Tetragonal Mg4S2SeTe from first principles

This crystal was built from Pb4S2SeTe (P4mm; itself made from PbS by substitution) by replacing Pb by Mg.

r2SCAN: meta-GGA DFT (our DFT code), gave the structure
HSE06: hybrid DFT (our DFT code), at the r2SCAN geometry
PBEsol: plane-wave DFT (VASP), relaxed for itself
PET-MAD-S 1.6: machine-learned potential, relaxed for itself

Computing times, on virtual CPUs of a shared AMD EPYC server
Method | k-points | One run
r2SCAN (our DFT code) | 10×10×4 | 86 s on 1 CPU
r2SCAN (VASP) | 10×10×4 | not given
PBEsol (VASP) | 10×10×4 | not given
SCAN (VASP) | 10×10×4 | not given
SCAN+rVV10 (VASP) | 10×10×4 | not given
DD-RSH-CAM (our DFT code) | 6×6×2 | 1.8 min on 2 CPUs
HSE06 (our DFT code) | 10×10×4 | 1.8 min on 8 CPUs
PET-MAD-S 1.6 | n/a | under 1 s on 1 CPU
One run is the wall time to compute the 8-atom cell from scratch, at fixed geometry with those k-points, plus any analysis of its bands, orbitals and charges, which differs between methods. One run of DD-RSH-CAM (our DFT code) leaves out the run for its permittivity.

Spin-orbit coupling is left out of the properties listed below, though the crystal holds Te. The formation energy's elemental references include the S8 molecule.

The crystal is tetragonal (P4mm). Its primitive cell in extended XYZ format, in Å:
8
Lattice="3.8721 0 0 0 0 -3.8721 0 11.1396 0" pbc="T T T"
S 1.936 5.429 -1.936
S 0 2.898 0
Se 1.936 0.212 -1.936
Te 0 8.393 0
Mg 0 0.319 0
Mg 1.936 7.937 -1.936
Mg 0 5.385 0
Mg 1.936 2.847 -1.936

Band gap (eV): r2SCAN gives 1.71, HSE06 gives 1.87, PBEsol gives 1.19
Formation energy (eV/atom): r2SCAN gives −1.391, PBEsol gives −1.200, PET-MAD-S 1.6 gives −1.408
Volume per atom (Å³): r2SCAN gives 20.88, PBEsol gives 20.44, PET-MAD-S 1.6 gives 20.92
Bulk modulus (GPa): PET-MAD-S 1.6 gives 54
Harmonic-mean electron mass (m_e): r2SCAN gives 0.336, HSE06 gives 0.316, PBEsol gives 0.307
Harmonic-mean hole mass (m_e): r2SCAN gives 0.46, HSE06 gives 0.43

In r2SCAN the gap is indirect; the valence edge is mainly Te p; the conduction edge is mainly Mg s.

At 0 K, PET-MAD-S 1.6 finds no imaginary vibration in a supercell of 32 atoms.